Relaxed structures: PdNiGe2

Biaxial strain was applied to PdNiGe2 in the (010) plane. Positive strain is tensile. Indices refer to the conventional cell of the ordered crystal (Pmn21). The atoms and the rest of the lattice relaxed, so that the only stress is the imposed one.

PdNiGe2 (Pmn21), relaxed in optB86b-vdW (VASP):
{"group": "Pmn2_1", "cell": {"a": 3.551, "b": 5.612, "c": 6.053}, "sites": [["Ge", "2a", 0, 0.4449, 0.0855], ["Ge", "2a", 0, 0.927, 0.4119], ["Ni", "2a", 0, 0.2518, 0.6903], ["Pd", "2a", 0, 0.7602, 0.8123]]}

PdNiGe2 (Pmn21), relaxed in LAK (VASP):
{"group": "Pmn2_1", "cell": {"a": 3.537, "b": 5.673, "c": 6.208}, "sites": [["Ge", "2a", 0, 0.441, 0.0769], ["Ge", "2a", 0, 0.9249, 0.4184], ["Ni", "2a", 0, 0.2503, 0.694], ["Pd", "2a", 0, 0.7574, 0.8106]]}

PdNiGe2 (Pmn21), -0.8% biaxial strain in the (010) plane, relaxed in PBE (Quantum ESPRESSO):
{"group": "Pmn2_1", "cell": {"a": 3.525, "b": 5.679, "c": 6.044}, "sites": [["Ge", "2a", 0, 0.4435, 0.0825], ["Ge", "2a", 0, 0.9265, 0.4134], ["Ni", "2a", 0, 0.2518, 0.6911], ["Pd", "2a", 0, 0.7606, 0.8129]]}

PdNiGe2 (Pmn21), -0.8% biaxial strain in the (010) plane, relaxed in optB86b-vdW (VASP):
{"group": "Pmn2_1", "cell": {"a": 3.523, "b": 5.673, "c": 6.005}, "sites": [["Ge", "2a", 0, 0.4445, 0.0843], ["Ge", "2a", 0, 0.9271, 0.4121], ["Ni", "2a", 0, 0.2518, 0.69], ["Pd", "2a", 0, 0.7611, 0.8135]]}

PdNiGe2 (Pmn21), -0.8% biaxial strain in the (010) plane, relaxed in LAK (VASP):
{"group": "Pmn2_1", "cell": {"a": 3.51, "b": 5.723, "c": 6.158}, "sites": [["Ge", "2a", 0, 0.4408, 0.0763], ["Ge", "2a", 0, 0.9247, 0.4185], ["Ni", "2a", 0, 0.2499, 0.6934], ["Pd", "2a", 0, 0.7581, 0.8118]]}

PdNiGe2 (Pmn21), -1.6% biaxial strain in the (010) plane, relaxed in PBE (Quantum ESPRESSO):
{"group": "Pmn2_1", "cell": {"a": 3.497, "b": 5.747, "c": 5.995}, "sites": [["Ge", "2a", 0, 0.4433, 0.0813], ["Ge", "2a", 0, 0.9268, 0.4137], ["Ni", "2a", 0, 0.2516, 0.6909], ["Pd", "2a", 0, 0.7614, 0.8141]]}

PdNiGe2 (Pmn21), -1.6% biaxial strain in the (010) plane, relaxed in optB86b-vdW (VASP):
{"group": "Pmn2_1", "cell": {"a": 3.494, "b": 5.736, "c": 5.956}, "sites": [["Ge", "2a", 0, 0.4444, 0.0832], ["Ge", "2a", 0, 0.9273, 0.4124], ["Ni", "2a", 0, 0.2518, 0.6898], ["Pd", "2a", 0, 0.7619, 0.8146]]}

PdNiGe2 (Pmn21), -1.6% biaxial strain in the (010) plane, relaxed in LAK (VASP):
{"group": "Pmn2_1", "cell": {"a": 3.482, "b": 5.783, "c": 6.108}, "sites": [["Ge", "2a", 0, 0.4409, 0.0754], ["Ge", "2a", 0, 0.9249, 0.4186], ["Ni", "2a", 0, 0.2503, 0.6932], ["Pd", "2a", 0, 0.7591, 0.8128]]}

PdNiGe2 (Pmn21), -2.4% biaxial strain in the (010) plane, relaxed in PBE (Quantum ESPRESSO):
{"group": "Pmn2_1", "cell": {"a": 3.468, "b": 5.807, "c": 5.946}, "sites": [["Ge", "2a", 0, 0.4433, 0.0802], ["Ge", "2a", 0, 0.9271, 0.4139], ["Ni", "2a", 0, 0.2517, 0.6908], ["Pd", "2a", 0, 0.7622, 0.815]]}

PdNiGe2 (Pmn21), -2.4% biaxial strain in the (010) plane, relaxed in optB86b-vdW (VASP):
{"group": "Pmn2_1", "cell": {"a": 3.466, "b": 5.8, "c": 5.908}, "sites": [["Ge", "2a", 0, 0.4444, 0.082], ["Ge", "2a", 0, 0.9276, 0.4126], ["Ni", "2a", 0, 0.2519, 0.6898], ["Pd", "2a", 0, 0.7628, 0.8156]]}

PdNiGe2 (Pmn21), -2.4% biaxial strain in the (010) plane, relaxed in LAK (VASP):
{"group": "Pmn2_1", "cell": {"a": 3.453, "b": 5.845, "c": 6.059}, "sites": [["Ge", "2a", 0, 0.441, 0.0746], ["Ge", "2a", 0, 0.9251, 0.4187], ["Ni", "2a", 0, 0.2504, 0.6929], ["Pd", "2a", 0, 0.7598, 0.8138]]}

PdNiGe2 (Pmn21), -2.4% biaxial strain in the (010) plane, other dimensions held, relaxed in PBE (Quantum ESPRESSO):
{"group": "Pmn2_1", "cell": {"a": 3.468, "b": 5.625, "c": 5.946}, "sites": [["Ge", "2a", 0, 0.4411, 0.0818], ["Ge", "2a", 0, 0.9238, 0.4134], ["Ni", "2a", 0, 0.2542, 0.6895], ["Pd", "2a", 0, 0.7628, 0.8153]]}

PdNiGe2 (Pmn21), -2.4% biaxial strain in the (010) plane, other dimensions held, relaxed in optB86b-vdW (VASP):
{"group": "Pmn2_1", "cell": {"a": 3.466, "b": 5.613, "c": 5.908}, "sites": [["Ge", "2a", 0, 0.4419, 0.0836], ["Ge", "2a", 0, 0.9243, 0.412], ["Ni", "2a", 0, 0.2543, 0.6885], ["Pd", "2a", 0, 0.7633, 0.8159]]}

PdNiGe2 (Pmn21), -2.4% biaxial strain in the (010) plane, other dimensions held, relaxed in LAK (VASP):
{"group": "Pmn2_1", "cell": {"a": 3.453, "b": 5.671, "c": 6.059}, "sites": [["Ge", "2a", 0, 0.4395, 0.0764], ["Ge", "2a", 0, 0.9224, 0.4182], ["Ni", "2a", 0, 0.2516, 0.6914], ["Pd", "2a", 0, 0.7603, 0.814]]}
